Relaxed structures: Ti3Au

Superlattices of Ti3Au and Ti3Ag were built with (111) interfaces. Each has n planes of Au and then n of Ag, and n was varied. Each stands free: its atoms and lattice relaxed, so the two kinds of layer share one in-plane lattice. The two pure crystals are given unstrained, in the same structure.

Ti6AgAu (Pm-3), 1 + 1 superlattice, relaxed in r2SCAN (VASP):
{"group": "Pm-3", "cell": {"a": 5.102}, "sites": [["Ag", "1a", 0, 0, 0], ["Au", "1b", 0.5, 0.5, 0.5], ["Ti", "6f", 0, 0.5, 0.2515]]}

Ti6AgAu (Pm-3), 1 + 1 superlattice, relaxed in PBEsol (VASP):
{"group": "Pm-3", "cell": {"a": 5.049}, "sites": [["Ag", "1a", 0, 0, 0], ["Au", "1b", 0.5, 0.5, 0.5], ["Ti", "6f", 0, 0.5, 0.2513]]}

Ti6AgAu (Pm-3), 1 + 1 superlattice, relaxed in BEEF-vdW (VASP):
{"group": "Pm-3", "cell": {"a": 5.133}, "sites": [["Ag", "1a", 0, 0, 0], ["Au", "1b", 0.5, 0.5, 0.5], ["Ti", "6f", 0, 0.5, 0.2514]]}

Ti6AgAu (F4132), 2 + 2 superlattice, relaxed in PBEsol (VASP):
{"group": "F4_132", "cell": {"a": 10.099}, "sites": [["Ag", "8b", 0, 0, 0.5], ["Au", "8a", 0, 0, 0], ["Ti", "48g", 0.0012, 0.125, 0.2488]]}

Ti6AgAu (F4132), 2 + 2 superlattice, relaxed in BEEF-vdW (VASP):
{"group": "F4_132", "cell": {"a": 10.267}, "sites": [["Ag", "8b", 0, 0, 0.5], ["Au", "8a", 0, 0, 0], ["Ti", "48g", 0.0013, 0.125, 0.2487]]}

Ti3Ag (Pm-3n), relaxed in r2SCAN (VASP):
{"group": "Pm-3n", "cell": {"a": 5.119}, "sites": [["Ag", "2a", 0, 0, 0], ["Ti", "6c", 0, 0.5, 0.25]]}

Ti3Ag (Pm-3n), relaxed in PBEsol (VASP):
{"group": "Pm-3n", "cell": {"a": 5.062}, "sites": [["Ag", "2a", 0, 0, 0], ["Ti", "6c", 0, 0.5, 0.25]]}

Ti3Ag (Pm-3n), relaxed in BEEF-vdW (VASP):
{"group": "Pm-3n", "cell": {"a": 5.15}, "sites": [["Ag", "2a", 0, 0, 0], ["Ti", "6c", 0, 0.5, 0.25]]}
